Ca3Zr2S6Te (Imm2)

Ca3Zr2S6Te was modelled from Ba3Zr2S6Te (Imm2; itself made from Ba3Zr2S7 by substitution) by replacing Ba by Ca.

How was it computed?
The geometry is from PBE (Quantum ESPRESSO, 40 Ry cutoff) under symmetry constraints. Values from the machine-learned potential MACE-MPA-0 follow a separate relaxation.

Computing times, on virtual CPUs of a shared server
Method | k-points | One run
PBE (Quantum ESPRESSO) | 7×7×7 | 3 min on 16 CPUs
MACE-MPA-0 | n/a | under 1 s on 1 CPU
One run is the wall time to compute the 12-atom cell from scratch, at fixed geometry with those k-points, plus any analysis of its bands, orbitals and charges, which differs between methods.

A machine-learned potential finds that this structure, once disturbed, distorts and gains at least 182 meV per atom. The density of states is a broadened average over interpolated bands, and can be 20% or more from the value at the Fermi level itself. The orbitals' densities at the program's own Fermi level add up to more than the PBE density of states. Two such values in three are over 10% too low, and some by half. The formation energy's elemental references include the S8 molecule.

Where are the atoms?
The crystal is orthorhombic (Imm2). Its primitive cell in fractional coordinates:
a, b, c = 4.952, 5.22, 12.612 Å; α, β, γ = 101.94°, 78.68°, 90°
S 0.1174 0.3826 0.7653
S 0.5 0.5 0
S 0.2936 0.7064 0.4127
S 0.8993 0.6007 0.2014
S 0.3982 0.1018 0.2036
S 0.7152 0.2848 0.5697
Zr 0.3975 0.6025 0.205
Zr 0.6164 0.3836 0.7672
Te 0.5736 0.9264 0.8528
Ca 0.183 0.817 0.634
Ca 0.8248 0.1752 0.3504
Ca 0.981 0.019 0.038

What does the calculation predict?
Property | Method and value
Formation energy (eV/atom) | PBE gives −1.484, MACE-MPA-0 gives −1.457
Volume per atom (Å³) | PBE gives 26.04, MACE-MPA-0 gives 26.10
Density of states within 0.4 eV of E_F (states/eV per atom) | PBE gives 0.09

It has no band gap in PBE, and the states at the Fermi level are mainly Zr d and S p.

What is known of its stability?
At 0 K, MACE-MPA-0 finds it unstable, with imaginary vibration at the zone centre (down to 121i cm⁻¹).